Relaxed structures: TiCu2Al

In TiCu2Al, one Cu atom in 16 was replaced by Pd, Sb or Pt. All runs used one cell of 32 atoms, in which the atoms and the lattice relaxed.

Pd substituting for Cu in TiCu2Al (Fm-3m), 1 in 16, relaxed in r2SCAN (VASP):
{"group": "F-43m", "cell": {"a": 11.999}, "sites": [["Al", "16e", 0.1247, 0.1247, 0.3753], ["Al", "16e", 0.1263, 0.1263, 0.8737], ["Cu", "4b", 0, 0, 0.5], ["Cu", "4c", 0.25, 0.25, 0.25], ["Cu", "4d", 0.25, 0.25, 0.75], ["Cu", "24f", 0, 0, 0.2487], ["Cu", "24g", 0.0018, 0.25, 0.75], ["Pd", "4a", 0, 0, 0], ["Ti", "16e", 0.1236, 0.1236, 0.6236], ["Ti", "16e", 0.128, 0.128, 0.128]]}

Pd substituting for Cu in TiCu2Al (Fm-3m), 1 in 16, relaxed in PBEsol (VASP):
{"group": "F-43m", "cell": {"a": 11.95}, "sites": [["Al", "16e", 0.1247, 0.1247, 0.3753], ["Al", "16e", 0.1262, 0.1262, 0.8738], ["Cu", "4b", 0, 0, 0.5], ["Cu", "4c", 0.25, 0.25, 0.25], ["Cu", "4d", 0.25, 0.25, 0.75], ["Cu", "24f", 0, 0, 0.2485], ["Cu", "24g", 0.0017, 0.25, 0.75], ["Pd", "4a", 0, 0, 0], ["Ti", "16e", 0.1237, 0.1237, 0.6237], ["Ti", "16e", 0.128, 0.128, 0.128]]}

Sb substituting for Cu in TiCu2Al (Fm-3m), 1 in 16, relaxed in r2SCAN (VASP):
{"group": "F-43m", "cell": {"a": 12.099}, "sites": [["Al", "16e", 0.1243, 0.1243, 0.3757], ["Al", "16e", 0.1329, 0.1329, 0.8671], ["Cu", "4b", 0, 0, 0.5], ["Cu", "4c", 0.25, 0.25, 0.25], ["Cu", "4d", 0.25, 0.25, 0.75], ["Cu", "24f", 0, 0, 0.2523], ["Cu", "24g", 0.0018, 0.25, 0.75], ["Sb", "4a", 0, 0, 0], ["Ti", "16e", 0.1238, 0.1238, 0.6238], ["Ti", "16e", 0.1304, 0.1304, 0.1304]]}

Sb substituting for Cu in TiCu2Al (Fm-3m), 1 in 16, relaxed in PBEsol (VASP):
{"group": "F-43m", "cell": {"a": 12.05}, "sites": [["Al", "16e", 0.1243, 0.1243, 0.3757], ["Al", "16e", 0.133, 0.133, 0.867], ["Cu", "4b", 0, 0, 0.5], ["Cu", "4c", 0.25, 0.25, 0.25], ["Cu", "4d", 0.25, 0.25, 0.75], ["Cu", "24f", 0, 0, 0.2516], ["Cu", "24g", 0.0015, 0.25, 0.75], ["Sb", "4a", 0, 0, 0], ["Ti", "16e", 0.1237, 0.1237, 0.6237], ["Ti", "16e", 0.1302, 0.1302, 0.1302]]}

Pt substituting for Cu in TiCu2Al (Fm-3m), 1 in 16, relaxed in r2SCAN (VASP):
{"group": "F-43m", "cell": {"a": 12.002}, "sites": [["Al", "16e", 0.1248, 0.1248, 0.3752], ["Al", "16e", 0.1266, 0.1266, 0.8734], ["Cu", "4b", 0, 0, 0.5], ["Cu", "4c", 0.25, 0.25, 0.25], ["Cu", "4d", 0.25, 0.25, 0.75], ["Cu", "24f", 0, 0, 0.2498], ["Cu", "24g", 0.0018, 0.25, 0.75], ["Pt", "4a", 0, 0, 0], ["Ti", "16e", 0.1237, 0.1237, 0.6237], ["Ti", "16e", 0.1278, 0.1278, 0.1278]]}

Pt substituting for Cu in TiCu2Al (Fm-3m), 1 in 16, relaxed in PBEsol (VASP):
{"group": "F-43m", "cell": {"a": 11.955}, "sites": [["Al", "16e", 0.1248, 0.1248, 0.3752], ["Al", "16e", 0.1266, 0.1266, 0.8734], ["Cu", "4b", 0, 0, 0.5], ["Cu", "4c", 0.25, 0.25, 0.25], ["Cu", "4d", 0.25, 0.25, 0.75], ["Cu", "24f", 0, 0, 0.2494], ["Cu", "24g", 0.0017, 0.25, 0.75], ["Pt", "4a", 0, 0, 0], ["Ti", "16e", 0.1236, 0.1236, 0.6236], ["Ti", "16e", 0.1278, 0.1278, 0.1278]]}
